Relaxed structures: Zr2Si

In Zr2Si, one Zr atom in 16 was replaced by V or W. All runs used one cell of 24 atoms, in which the atoms and the lattice relaxed.

V substituting for Zr in Zr2Si (I4/mcm), 1 in 16, relaxed in r2SCAN:
{"group": "Imm2", "cell": {"a": 9.248, "b": 10.557, "c": 9.341}, "sites": [["Si", "8e", 0.2434, 0.3792, 0.248], ["Si", "8e", 0.2498, 0.3755, 0.7497], ["V", "2b", 0, 0.5, 0.1627], ["Zr", "2a", 0, 0, 0.1565], ["Zr", "2a", 0, 0, 0.8401], ["Zr", "2b", 0, 0.5, 0.8526], ["Zr", "4c", 0.1567, 0.5, 0.4999], ["Zr", "4c", 0.1589, 0, 0.4999], ["Zr", "4d", 0, 0.2482, 0.6573], ["Zr", "4d", 0, 0.2521, 0.341], ["Zr", "8e", 0.1577, 0.2505, 0.0002]]}

V substituting for Zr in Zr2Si (I4/mcm), 1 in 16, relaxed in PBEsol:
{"group": "Imm2", "cell": {"a": 9.144, "b": 10.495, "c": 9.241}, "sites": [["Si", "8e", 0.2432, 0.379, 0.2479], ["Si", "8e", 0.2497, 0.3754, 0.7495], ["V", "2b", 0, 0.5, 0.1634], ["Zr", "2a", 0, 0, 0.1565], ["Zr", "2a", 0, 0, 0.8399], ["Zr", "2b", 0, 0.5, 0.8532], ["Zr", "4c", 0.1566, 0.5, 0.5], ["Zr", "4c", 0.159, 0, 0.4997], ["Zr", "4d", 0, 0.2478, 0.6575], ["Zr", "4d", 0, 0.2517, 0.3414], ["Zr", "8e", 0.1578, 0.2505, 0]]}

W substituting for Zr in Zr2Si (I4/mcm), 1 in 16, relaxed in r2SCAN:
{"group": "Imm2", "cell": {"a": 9.22, "b": 10.573, "c": 9.341}, "sites": [["Si", "8e", 0.2435, 0.3791, 0.2484], ["Si", "8e", 0.2498, 0.3755, 0.7494], ["W", "2b", 0, 0.5, 0.1638], ["Zr", "2a", 0, 0, 0.1566], ["Zr", "2a", 0, 0, 0.8395], ["Zr", "2b", 0, 0.5, 0.8522], ["Zr", "4c", 0.1567, 0.5, 0.4995], ["Zr", "4c", 0.1608, 0, 0.5002], ["Zr", "4d", 0, 0.2475, 0.6567], ["Zr", "4d", 0, 0.2517, 0.3412], ["Zr", "8e", 0.1582, 0.2503, 0.0004]]}

W substituting for Zr in Zr2Si (I4/mcm), 1 in 16, relaxed in PBEsol:
{"group": "Imm2", "cell": {"a": 9.127, "b": 10.505, "c": 9.243}, "sites": [["Si", "8e", 0.2438, 0.3786, 0.2485], ["Si", "8e", 0.2497, 0.3753, 0.7492], ["W", "2b", 0, 0.5, 0.1639], ["Zr", "2a", 0, 0, 0.1566], ["Zr", "2a", 0, 0, 0.8396], ["Zr", "2b", 0, 0.5, 0.8522], ["Zr", "4c", 0.1566, 0.5, 0.4996], ["Zr", "4c", 0.1609, 0, 0.5001], ["Zr", "4d", 0, 0.2474, 0.6568], ["Zr", "4d", 0, 0.2514, 0.3415], ["Zr", "8e", 0.158, 0.2506, 0.0002]]}

W substituting for Zr in Zr2Si (I4/mcm), 1 in 16, relaxed in r2SCAN+SOC:
{"group": "Imm2", "cell": {"a": 9.222, "b": 10.569, "c": 9.342}, "sites": [["Si", "8e", 0.2435, 0.3791, 0.2484], ["Si", "8e", 0.2498, 0.3755, 0.7494], ["W", "2b", 0, 0.5, 0.1639], ["Zr", "2a", 0, 0, 0.1566], ["Zr", "2a", 0, 0, 0.8395], ["Zr", "2b", 0, 0.5, 0.8519], ["Zr", "4c", 0.1567, 0.5, 0.4995], ["Zr", "4c", 0.1608, 0, 0.5002], ["Zr", "4d", 0, 0.2475, 0.6567], ["Zr", "4d", 0, 0.2517, 0.3412], ["Zr", "8e", 0.1582, 0.2504, 0.0004]]}
